Relaxed structures: PbSiC2

In PbSiC2, one Pb atom in 8 was replaced by Al, In or Sb. All runs used one cell of 32 atoms, in which the atoms and the lattice relaxed.

Al substituting for Pb in PbSiC2 (P-4m2), 1 in 8, relaxed in PBEsol (GPAW):
{"group": "I-42m", "cell": {"a": 9.4, "c": 9.695}, "sites": [["Al", "2a", 0, 0, 0], ["C", "8i", 0.1137, 0.1137, 0.8585], ["C", "8i", 0.1264, 0.1264, 0.3503], ["C", "16j", 0.125, 0.3732, 0.6527], ["Pb", "2b", 0, 0, 0.5], ["Pb", "4c", 0, 0.5, 0], ["Pb", "8i", 0.2454, 0.2454, 0.9991], ["Si", "16j", 0, 0.2464, 0.2472]]}

In substituting for Pb in PbSiC2 (P-4m2), 1 in 8, spin-polarized, relaxed in PBEsol (GPAW):
{"group": "I-42m", "cell": {"a": 9.453, "c": 9.761}, "sites": [["C", "8i", 0.1221, 0.1221, 0.8487], ["C", "8i", 0.1258, 0.1258, 0.35], ["C", "16j", 0.1248, 0.3746, 0.1513], ["In", "2a", 0, 0, 0], ["Pb", "2b", 0, 0, 0.5], ["Pb", "4c", 0, 0.5, 0], ["Pb", "8i", 0.247, 0.247, 0.9995], ["Si", "16j", 0.0007, 0.2487, 0.7503]]}

Sb substituting for Pb in PbSiC2 (P-4m2), 1 in 8, relaxed in PBEsol (GPAW):
{"group": "I-42m", "cell": {"a": 9.476, "c": 9.721}, "sites": [["C", "8i", 0.1201, 0.1201, 0.8554], ["C", "8i", 0.1255, 0.1255, 0.3475], ["C", "16j", 0.124, 0.3729, 0.6533], ["Pb", "2b", 0, 0, 0.5], ["Pb", "4c", 0, 0.5, 0], ["Pb", "8i", 0.2492, 0.2492, 0.5011], ["Sb", "2a", 0, 0, 0], ["Si", "16j", 0.0024, 0.2501, 0.2489]]}
